Relaxed structures: Mn2Ir

Hydrostatic pressure was applied to Mn2Ir. The atoms and the lattice relaxed at each pressure.

Mn2Ir (C2/m), relaxed in r2SCAN (VASP):
{"group": "C2/m", "cell": {"a": 9.26, "b": 2.613, "c": 6.055, "beta": 104.74}, "sites": [["Ir", "4i", 0.1882, 0.5, 0.6462], ["Mn", "4i", 0.0295, 0, 0.2905], ["Mn", "4i", 0.1303, 0.5, 0.0299]]}

Mn2Ir (C2/m), at 3 GPa, relaxed in r2SCAN (VASP):
{"group": "C2/m", "cell": {"a": 9.229, "b": 2.606, "c": 6.037, "beta": 104.75}, "sites": [["Ir", "4i", 0.188, 0.5, 0.646], ["Mn", "4i", 0.0297, 0, 0.2902], ["Mn", "4i", 0.1306, 0.5, 0.0298]]}

Mn2Ir (C2/m), at 3 GPa, relaxed in PBEsol (VASP):
{"group": "C2/m", "cell": {"a": 9.196, "b": 2.591, "c": 6.016, "beta": 104.67}, "sites": [["Ir", "4i", 0.1886, 0.5, 0.646], ["Mn", "4i", 0.0294, 0, 0.2914], ["Mn", "4i", 0.1324, 0.5, 0.0287]]}

Mn2Ir (C2/m), at 6 GPa, relaxed in r2SCAN (VASP):
{"group": "C2/m", "cell": {"a": 9.205, "b": 2.598, "c": 6.021, "beta": 104.79}, "sites": [["Ir", "4i", 0.1878, 0.5, 0.6458], ["Mn", "4i", 0.0298, 0, 0.2899], ["Mn", "4i", 0.131, 0.5, 0.0296]]}

Mn2Ir (C2/m), at 6 GPa, relaxed in PBEsol (VASP):
{"group": "C2/m", "cell": {"a": 9.168, "b": 2.584, "c": 6.0, "beta": 104.69}, "sites": [["Ir", "4i", 0.1884, 0.5, 0.6458], ["Mn", "4i", 0.0295, 0, 0.291], ["Mn", "4i", 0.1327, 0.5, 0.0286]]}

Mn2Ir (C2/m), at 9 GPa, relaxed in r2SCAN (VASP):
{"group": "C2/m", "cell": {"a": 9.176, "b": 2.592, "c": 6.006, "beta": 104.82}, "sites": [["Ir", "4i", 0.1876, 0.5, 0.6455], ["Mn", "4i", 0.0299, 0, 0.2895], ["Mn", "4i", 0.1313, 0.5, 0.0295]]}

Mn2Ir (C2/m), at 9 GPa, relaxed in PBEsol (VASP):
{"group": "C2/m", "cell": {"a": 9.143, "b": 2.577, "c": 5.984, "beta": 104.72}, "sites": [["Ir", "4i", 0.1882, 0.5, 0.6456], ["Mn", "4i", 0.0296, 0, 0.2908], ["Mn", "4i", 0.1329, 0.5, 0.0285]]}
